Relaxed structures: AgGaSe2

The amount of Sb in AgGaSe2 was varied, by putting it in place of one Se atom in cells of 32 and 8 atoms. In each cell the atoms and the lattice relaxed.

Sb substituting for Se in AgGaSe2 (I-42d), 6.25% Sb, spin-polarized, relaxed in PBEsol (GPAW):
32
Lattice="5.9491 5.9283 -0.0434 -5.9491 5.9283 0.0434 -0.0805 -5.9283 11.2313" pbc="T T T"
Ag 0 11.791 0.045
Se 1.691 4.475 1.326
Se -1.612 1.448 1.43
Se -4.286 4.389 1.429
Se -1.563 7.36 1.355
Ag -0.085 3.147 2.656
Ga 2.968 5.929 2.821
Ga -3.003 5.976 2.794
Ag -0.029 8.903 2.784
Sb 1.457 1.59 4.201
Se -1.55 4.584 4.219
Se 4.464 4.584 4.182
Se 1.457 7.264 4.201
Ga -0.053 5.929 5.581
Ga -0.032 0.047 5.651
Ag -3.006 2.975 5.662
Ag 2.999 3.147 5.746
Se 1.251 -1.54 7.016
Se 4.526 1.448 6.972
Se -1.472 1.431 7.09
Se 1.223 4.475 7.076
Ga -0.067 -3.008 8.436
Ag 2.914 -0.065 8.357
Ga -0.105 2.922 8.432
Ag -3.072 -0.021 8.53
Se -1.558 -1.676 9.838
Se 1.451 1.587 9.757
Se -1.558 4.282 9.838
Se -4.566 1.587 9.92
Ag -0.044 -0.021 11.147
Ga -3.01 2.922 11.244
Ga 2.901 2.921 11.197

Sb substituting for Se in AgGaSe2 (I-42d), 25% Sb, spin-polarized, relaxed in PBEsol (GPAW):
8
Lattice="0 5.9656 0 5.9835 0 -0.1669 3.1453 2.9828 -5.8294" pbc="T T T"
Ag 3.232 3.084 -5.735
Se 7.459 4.376 -4.487
Se 4.738 7.359 -4.466
Ag 2.982 6.067 -3.05
Ga 6.028 2.946 -3.031
Sb 4.526 4.476 -1.562
Se 1.534 1.557 -1.478
Ga 3.024 2.946 -0.092
